Relaxed structures: HfO2

A uniaxial stress strained HfO2 along [001]. Positive strain is tensile. The atoms and the rest of the lattice relaxed, so that the only stress is the imposed one.

HfO2 (P42/nmc), -1% uniaxial strain along [001], relaxed in PBE (VASP):
{"group": "P4_2/nmc", "origin": 2, "cell": {"a": 3.592, "c": 5.176}, "sites": [["Hf", "2b", 0.25, 0.75, 0.75], ["O", "4d", 0.25, 0.25, 0.4478]]}

HfO2 (P42/nmc), -0.5% uniaxial strain along [001], relaxed in PBE (VASP):
{"group": "P4_2/nmc", "origin": 2, "cell": {"a": 3.591, "c": 5.202}, "sites": [["Hf", "2b", 0.25, 0.75, 0.75], ["O", "4d", 0.25, 0.25, 0.4463]]}

HfO2 (P42/nmc), +0.5% uniaxial strain along [001], relaxed in PBE (VASP):
{"group": "P4_2/nmc", "origin": 2, "cell": {"a": 3.587, "c": 5.255}, "sites": [["Hf", "2b", 0.25, 0.75, 0.75], ["O", "4d", 0.25, 0.25, 0.4434]]}

HfO2 (P42/nmc), +1% uniaxial strain along [001], relaxed in PBE (VASP):
{"group": "P4_2/nmc", "origin": 2, "cell": {"a": 3.585, "c": 5.281}, "sites": [["Hf", "2b", 0.25, 0.75, 0.75], ["O", "4d", 0.25, 0.25, 0.442]]}

HfO2 (P42/nmc), +1% uniaxial strain along [001], other dimensions held, relaxed in PBE (VASP):
{"group": "P4_2/nmc", "origin": 2, "cell": {"a": 3.589, "c": 5.281}, "sites": [["Hf", "2b", 0.25, 0.75, 0.75], ["O", "4d", 0.25, 0.25, 0.4418]]}
